Relaxed structures: LuScHfO5

In LuScHfO5, one Hf atom in 4 was replaced by V or Zr. All runs used one cell of 32 atoms, in which the atoms and the lattice relaxed.

LuScHfO5 (Cmc21), relaxed in HSE06:
{"group": "Cmc2_1", "cell": {"a": 3.97, "b": 10.552, "c": 10.792}, "sites": [["Hf", "4a", 0, 0.3653, 0.0601], ["Lu", "4a", 0, 0.3096, 0.7513], ["O", "4a", 0, 0.1903, 0.5686], ["O", "4a", 0, 0.2007, 0.9351], ["O", "4a", 0, 0.2789, 0.2458], ["O", "4a", 0, 0.4533, 0.6105], ["O", "4a", 0, 0.4543, 0.8904], ["Sc", "4a", 0, 0.3631, 0.4383]]}

LuScHfO5 (Cmc21), relaxed in PBEsol:
{"group": "Cmc2_1", "cell": {"a": 3.956, "b": 10.512, "c": 10.726}, "sites": [["Hf", "4a", 0, 0.3653, 0.0599], ["Lu", "4a", 0, 0.3083, 0.7513], ["O", "4a", 0, 0.1902, 0.5688], ["O", "4a", 0, 0.2002, 0.9348], ["O", "4a", 0, 0.2789, 0.2461], ["O", "4a", 0, 0.4531, 0.6114], ["O", "4a", 0, 0.4544, 0.8893], ["Sc", "4a", 0, 0.363, 0.4383]]}

LuScHfO5 (Cmc21), relaxed in r2SCAN+rVV10:
{"group": "Cmc2_1", "cell": {"a": 3.958, "b": 10.525, "c": 10.742}, "sites": [["Hf", "4a", 0, 0.3656, 0.0603], ["Lu", "4a", 0, 0.3088, 0.7513], ["O", "4a", 0, 0.1897, 0.5687], ["O", "4a", 0, 0.2002, 0.9351], ["O", "4a", 0, 0.2788, 0.246], ["O", "4a", 0, 0.4532, 0.6115], ["O", "4a", 0, 0.4542, 0.8894], ["Sc", "4a", 0, 0.3629, 0.4378]]}

LuScHfO5 (Cmc21), relaxed in r2SCANh:
{"group": "Cmc2_1", "cell": {"a": 3.963, "b": 10.533, "c": 10.762}, "sites": [["Hf", "4a", 0, 0.3654, 0.0602], ["Lu", "4a", 0, 0.3092, 0.7513], ["O", "4a", 0, 0.19, 0.5687], ["O", "4a", 0, 0.2006, 0.935], ["O", "4a", 0, 0.2788, 0.2459], ["O", "4a", 0, 0.4533, 0.611], ["O", "4a", 0, 0.4541, 0.89], ["Sc", "4a", 0, 0.3629, 0.4379]]}

V substituting for Hf in LuScHfO5 (Cmc21), 1 in 4, spin-polarized, relaxed in HSE06:
32
Lattice="1.9679 5.2333 0.0121 -7.8799 0.0031 -0.0003 3.9404 0.023 10.734" pbc="T T T"
Hf 0.005 3.833 0.639
O -5.852 3.232 0.716
O -2.034 3.316 0.712
V -3.945 3.854 0.679
O -5.934 0.264 1.229
O -1.938 0.501 1.193
O 0.007 2.927 2.617
O -3.949 2.95 2.574
Lu -5.891 2.013 2.668
Lu -1.991 2.036 2.667
O -5.894 0.506 4.175
O -1.986 0.503 4.184
O 1.972 3.145 4.628
O -1.973 3.163 4.657
Sc -3.939 3.827 4.683
Sc -0.002 3.818 4.704
Hf -1.969 1.427 6.009
Hf 1.967 1.431 6.012
O -3.94 2.019 6.11
O -0.001 2.021 6.108
O 0.005 4.757 6.581
O 3.931 4.757 6.55
O -1.967 2.294 8.044
O 1.966 2.335 8.021
Lu -0.003 3.266 8.128
Lu 3.942 3.261 8.082
O 3.934 4.797 9.554
O 0 4.732 9.662
Sc -1.951 1.434 10.071
Sc 1.948 1.488 10.096
O -0.01 2.126 10.109
O 3.949 2.118 10.072

V substituting for Hf in LuScHfO5 (Cmc21), 1 in 4, spin-polarized, relaxed in PBEsol:
32
Lattice="1.962 5.214 0.0119 -7.8551 0.0026 -0.0003 3.928 0.0229 10.6643" pbc="T T T"
Hf 0.004 3.818 0.633
O -5.836 3.227 0.709
O -2.024 3.308 0.708
V -3.932 3.836 0.672
O -5.916 0.282 1.231
O -1.932 0.502 1.195
Lu -5.873 2.018 2.648
Lu -1.984 2.042 2.649
O -3.937 2.943 2.563
O 0.006 2.915 2.607
O -5.874 0.501 4.134
O -1.981 0.501 4.144
O 1.965 3.136 4.594
O -1.966 3.155 4.625
Sc -3.927 3.809 4.652
Sc -0.002 3.802 4.673
Hf -1.963 1.419 5.969
Hf 1.961 1.423 5.97
O -3.928 2.009 6.071
O -0.001 2.012 6.072
O 0.006 4.735 6.547
O 3.917 4.734 6.516
O -1.96 2.285 7.996
O 1.96 2.324 7.972
Lu 3.929 3.233 8.03
Lu -0.003 3.239 8.074
O 3.919 4.78 9.478
O 0.004 4.714 9.586
Sc -1.947 1.427 10.012
Sc 1.944 1.481 10.031
O -0.01 2.121 10.048
O 3.936 2.102 10.003

V substituting for Hf in LuScHfO5 (Cmc21), 1 in 4, spin-polarized, relaxed in r2SCAN:
32
Lattice="1.9684 5.2314 0.011 -7.8803 0.0026 -0.0002 3.9404 0.0211 10.7137" pbc="T T T"
Hf 0.004 3.832 0.639
O -5.857 3.238 0.716
O -2.029 3.318 0.714
V -3.945 3.851 0.677
O -5.935 0.281 1.233
O -1.938 0.501 1.2
O -3.949 2.945 2.573
O 0.006 2.92 2.615
Lu -5.893 2.016 2.661
Lu -1.99 2.04 2.662
O -5.893 0.505 4.158
O -1.986 0.504 4.169
O 1.972 3.145 4.618
O -1.973 3.163 4.648
Sc -3.94 3.821 4.67
Sc -0.002 3.814 4.69
Hf -1.969 1.422 5.999
Hf 1.968 1.426 6.001
O -3.94 2.01 6.099
O -0.001 2.012 6.098
O 3.93 4.752 6.545
O 0.006 4.753 6.576
O -1.967 2.299 8.028
O 1.966 2.335 8.005
Lu -0.003 3.257 8.11
Lu 3.942 3.25 8.065
O 3.933 4.791 9.528
O 0.002 4.729 9.63
Sc -1.953 1.432 10.052
Sc 1.95 1.485 10.074
O -0.009 2.125 10.092
O 3.949 2.111 10.05

V substituting for Hf in LuScHfO5 (Cmc21), 1 in 4, spin-polarized, relaxed in r2SCAN+rVV10:
32
Lattice="1.9633 5.2211 0.0111 -7.8605 0.0028 -0.0001 3.9303 0.0212 10.6808" pbc="T T T"
Hf 0.005 3.827 0.638
O -5.842 3.235 0.712
O -2.024 3.315 0.711
V -3.936 3.843 0.675
O -5.921 0.285 1.231
O -1.93 0.502 1.199
O -3.94 2.943 2.565
O 0.007 2.917 2.609
Lu -5.878 2.012 2.65
Lu -1.985 2.039 2.654
O -5.878 0.503 4.142
O -1.983 0.502 4.152
O 1.967 3.14 4.604
O -1.968 3.159 4.635
Sc -3.931 3.812 4.653
Sc -0.001 3.805 4.674
Hf -1.964 1.418 5.982
Hf 1.962 1.422 5.983
O -3.931 2.005 6.079
O -0.001 2.008 6.079
O 3.918 4.74 6.527
O 0.007 4.742 6.558
O -1.962 2.29 8.005
O 1.961 2.327 7.983
Lu 3.932 3.241 8.041
Lu -0.003 3.247 8.085
O 3.921 4.783 9.494
O 0.001 4.719 9.597
Sc -1.949 1.429 10.023
Sc 1.946 1.483 10.042
O 3.939 2.105 10.022
O -0.01 2.121 10.067

V substituting for Hf in LuScHfO5 (Cmc21), 1 in 4, spin-polarized, relaxed in r2SCANh:
32
Lattice="1.9652 5.2245 0.0113 -7.8691 0.0031 -0.0002 3.9348 0.0214 10.7031" pbc="T T T"
Hf 0.005 3.828 0.639
O -5.847 3.232 0.714
O -2.028 3.313 0.712
V -3.94 3.846 0.677
O -5.926 0.275 1.229
O -1.934 0.501 1.196
O -3.944 2.944 2.568
O 0.007 2.919 2.612
Lu -5.884 2.011 2.658
Lu -1.988 2.036 2.659
O -5.885 0.505 4.157
O -1.984 0.503 4.167
O 1.969 3.139 4.614
O -1.97 3.158 4.644
Sc -3.935 3.816 4.665
Sc -0.002 3.808 4.686
Hf -1.966 1.422 5.994
Hf 1.965 1.425 5.995
O -3.935 2.011 6.092
O -0.001 2.013 6.091
O 3.924 4.746 6.536
O 0.006 4.747 6.567
O -1.964 2.292 8.02
O 1.963 2.33 7.998
Lu 3.936 3.249 8.057
Lu -0.003 3.255 8.102
O 3.927 4.786 9.521
O 0 4.722 9.625
Sc -1.95 1.431 10.042
O 3.943 2.111 10.042
Sc 1.947 1.485 10.064
O -0.01 2.124 10.084

Zr substituting for Hf in LuScHfO5 (Cmc21), 1 in 4, relaxed in HSE06:
32
Lattice="1.9858 5.2788 -0.0018 -7.9431 0 0 3.9715 -0.0037 10.7965" pbc="T T T"
Zr -3.971 3.866 0.648
Hf -0.001 3.853 0.648
O -5.96 3.266 0.742
O -1.983 3.26 0.742
O -5.954 0.5 1.187
O -1.989 0.489 1.193
Lu -5.957 2.012 2.717
Lu -1.986 2.006 2.715
O -3.971 2.938 2.667
O 0 2.944 2.654
O -5.959 0.479 4.214
O -1.984 0.48 4.216
O -1.984 3.157 4.699
O 1.984 3.157 4.698
Sc -3.971 3.83 4.732
Sc -0.001 3.832 4.732
Hf -1.986 1.421 6.046
Hf 1.986 1.42 6.046
O -3.972 2.006 6.137
O 0 2.006 6.14
O 0 4.785 6.589
O 3.972 4.785 6.59
O -1.987 2.335 8.049
O 1.987 2.331 8.049
Lu 0.001 3.266 8.108
Lu 3.97 3.267 8.109
O 0.001 4.799 9.607
O 3.971 4.791 9.614
Sc -1.985 1.449 10.123
Sc 1.984 1.44 10.13
O 0 2.115 10.083
O 3.971 2.115 10.091

Zr substituting for Hf in LuScHfO5 (Cmc21), 1 in 4, relaxed in PBEsol:
32
Lattice="1.9789 5.2594 -0.0023 -7.916 0.0001 0 3.958 -0.0047 10.7313" pbc="T T T"
Hf -0.001 3.839 0.643
Zr -3.957 3.852 0.643
O -1.974 3.245 0.74
O -5.942 3.254 0.74
O -5.932 0.506 1.188
O -1.984 0.489 1.195
O -0.001 2.933 2.643
Lu -5.937 2.018 2.702
Lu -1.979 2.011 2.699
O -3.958 2.925 2.656
O -5.939 0.477 4.177
O -1.977 0.477 4.179
O -1.978 3.15 4.668
O 1.978 3.151 4.668
Sc -3.957 3.814 4.704
Sc -0.001 3.816 4.704
Hf -1.979 1.414 6.008
Hf 1.979 1.413 6.008
O -3.958 1.998 6.102
O 0 1.998 6.103
O 0 4.765 6.558
O 3.958 4.764 6.559
O -1.98 2.328 8.003
O 1.98 2.323 8.004
Lu 0.002 3.241 8.058
Lu 3.956 3.241 8.06
O 0.001 4.783 9.534
O 3.957 4.772 9.544
O 0.001 2.101 10.018
O 3.957 2.101 10.026
Sc -1.978 1.444 10.061
Sc 1.978 1.434 10.069

Zr substituting for Hf in LuScHfO5 (Cmc21), 1 in 4, relaxed in r2SCAN:
32
Lattice="1.9853 5.2771 -0.0026 -7.9416 0.0001 0 3.9708 -0.0054 10.78" pbc="T T T"
Zr -3.97 3.868 0.649
Hf -0.001 3.853 0.648
O -5.963 3.269 0.743
O -1.979 3.259 0.744
O -5.951 0.508 1.192
O -1.99 0.488 1.2
Lu -5.957 2.018 2.715
Lu -1.985 2.01 2.711
O -3.97 2.929 2.667
O -0.001 2.939 2.652
O -5.959 0.48 4.201
O -1.983 0.481 4.203
O -1.984 3.158 4.691
O 1.984 3.159 4.692
Sc -3.97 3.826 4.722
Sc -0.001 3.829 4.721
Hf -1.985 1.417 6.038
Hf 1.985 1.416 6.038
O -3.971 1.999 6.129
O 0 1.999 6.131
O 0 4.783 6.587
O 3.971 4.782 6.588
O -1.986 2.34 8.036
O 1.986 2.334 8.036
Lu 0.002 3.258 8.093
Lu 3.969 3.258 8.095
O 0.001 4.798 9.579
O 3.97 4.785 9.592
Sc -1.985 1.449 10.101
Sc 1.985 1.438 10.109
O 0.001 2.108 10.062
O 3.97 2.109 10.072

Zr substituting for Hf in LuScHfO5 (Cmc21), 1 in 4, relaxed in r2SCAN+rVV10:
32
Lattice="1.9803 5.2672 -0.0027 -7.9215 0.0001 0 3.9607 -0.0056 10.7488" pbc="T T T"
Hf -0.001 3.847 0.647
Zr -3.96 3.862 0.648
O -5.948 3.263 0.74
O -1.974 3.253 0.74
O -5.936 0.509 1.191
O -1.986 0.489 1.199
O -0.001 2.936 2.646
Lu -5.942 2.017 2.707
Lu -1.98 2.009 2.703
O -3.96 2.927 2.661
O -5.944 0.479 4.185
O -1.978 0.479 4.187
O -1.979 3.155 4.679
O 1.979 3.155 4.68
Sc -3.96 3.818 4.707
Sc -0.001 3.821 4.706
Hf -1.98 1.413 6.021
Hf 1.98 1.412 6.021
O -3.961 1.995 6.11
O 0 1.995 6.112
O 0 4.772 6.57
O 3.961 4.772 6.572
O -1.981 2.332 8.014
O 1.981 2.326 8.015
Lu 0.002 3.249 8.069
Lu 3.959 3.25 8.072
O 0.001 4.789 9.547
O 3.96 4.776 9.56
O 0.001 2.102 10.034
O 3.96 2.103 10.044
Sc -1.98 1.447 10.07
Sc 1.98 1.436 10.078

Zr substituting for Hf in LuScHfO5 (Cmc21), 1 in 4, relaxed in r2SCANh:
32
Lattice="1.9827 5.2706 -0.0025 -7.9314 0.0002 0 3.9657 -0.0052 10.7689" pbc="T T T"
Hf -0.001 3.848 0.648
Zr -3.965 3.863 0.648
O -5.954 3.263 0.741
O -1.977 3.254 0.742
O -5.944 0.506 1.189
O -1.988 0.488 1.196
O -0.001 2.938 2.649
Lu -5.949 2.013 2.712
Lu -1.983 2.006 2.708
O -3.965 2.929 2.664
O -5.951 0.48 4.199
O -1.981 0.48 4.201
O -1.982 3.153 4.687
O 1.981 3.154 4.687
Sc -3.965 3.821 4.717
Sc -0.001 3.823 4.716
Hf -1.983 1.416 6.032
Hf 1.983 1.415 6.032
O -3.966 1.999 6.122
O 0 1.999 6.124
O 0 4.777 6.577
O 3.966 4.777 6.579
O -1.984 2.334 8.028
O 1.984 2.328 8.028
Lu 0.002 3.257 8.085
Lu 3.964 3.257 8.087
O 0.001 4.792 9.573
O 3.965 4.78 9.585
Sc -1.982 1.448 10.091
Sc 1.982 1.438 10.099
O 0.001 2.108 10.054
O 3.965 2.109 10.064
